Relaxed structures: Ba2IrCu

In Ba2IrCu, a fraction x of the Cu atoms was replaced by Au. Every composition used one cell of 16 atoms with 4 of these sites, and the atoms and the lattice relaxed.

Ba2IrCu (R3m), relaxed in PBEsol (VASP):
{"group": "R3m", "cell": {"a": 4.352, "c": 24.461}, "sites": [["Ba", "3a", 0, 0, 0.0001], ["Ba", "3a", 0, 0, 0.1616], ["Cu", "3a", 0, 0, 0.7475], ["Ir", "3a", 0, 0, 0.4142]]}

Ba8Ir4Cu3Au (R3m), relaxed in PBEsol (VASP):
{"group": "R3m", "cell": {"a": 8.81, "c": 24.52}, "sites": [["Au", "3a", 0, 0, 0.2521], ["Ba", "3a", 0, 0, 0.0008], ["Ba", "3a", 0, 0, 0.8379], ["Ba", "9b", 0.1681, 0.3362, 0.3329], ["Ba", "9b", 0.1685, 0.3371, 0.1719], ["Cu", "9b", 0.0023, 0.5012, 0.2525], ["Ir", "3a", 0, 0, 0.5859], ["Ir", "9b", 0.0163, 0.5082, 0.5859]]}

Ba4Ir2CuAu (Pm), relaxed in r2SCAN (VASP):
{"group": "Pm", "cell": {"a": 7.846, "b": 4.474, "c": 8.856, "beta": 106.96}, "sites": [["Au", "1b", 0.2549, 0.5, 0.7566], ["Ba", "1a", 0.346, 0, 0.5194], ["Ba", "1a", 0.5015, 0, 0.9947], ["Ba", "1b", 0.8383, 0.5, 0.5185], ["Ba", "1b", 0.9968, 0.5, 0.9972], ["Cu", "1a", 0.7496, 0, 0.758], ["Ir", "1a", 0.0654, 0, 0.7576], ["Ir", "1b", 0.6007, 0.5, 0.7577]]}

Ba4Ir2CuAu (Pm), relaxed in PBEsol (VASP):
{"group": "Pm", "cell": {"a": 7.76, "b": 4.431, "c": 8.587, "beta": 107.59}, "sites": [["Au", "1a", 0.255, 0, 0.7567], ["Ba", "1a", 0.8355, 0, 0.5149], ["Ba", "1a", 0.9988, 0, 0.0008], ["Ba", "1b", 0.3436, 0.5, 0.5155], ["Ba", "1b", 0.5043, 0.5, 0.9985], ["Cu", "1b", 0.7491, 0.5, 0.7578], ["Ir", "1a", 0.6003, 0, 0.7577], ["Ir", "1b", 0.0665, 0.5, 0.7576]]}

Ba8Ir4CuAu3 (R3m), relaxed in PBEsol (VASP):
{"group": "R3m", "cell": {"a": 9.009, "c": 24.579}, "sites": [["Au", "9b", 0.0039, 0.502, 0.2477], ["Ba", "3a", 0, 0, 0.5002], ["Ba", "3a", 0, 0, 0.6619], ["Ba", "9b", 0.1681, 0.3363, 0.8332], ["Ba", "9b", 0.1685, 0.337, 0.9951], ["Cu", "3a", 0, 0, 0.2473], ["Ir", "3a", 0, 0, 0.9142], ["Ir", "9b", 0.0172, 0.5086, 0.9141]]}

Ba2IrAu (R3m), relaxed in PBEsol (VASP):
{"group": "R3m", "cell": {"a": 4.548, "c": 24.603}, "sites": [["Au", "3a", 0, 0, 0.2524], ["Ba", "3a", 0, 0, 0.0005], ["Ba", "3a", 0, 0, 0.8378], ["Ir", "3a", 0, 0, 0.5859]]}
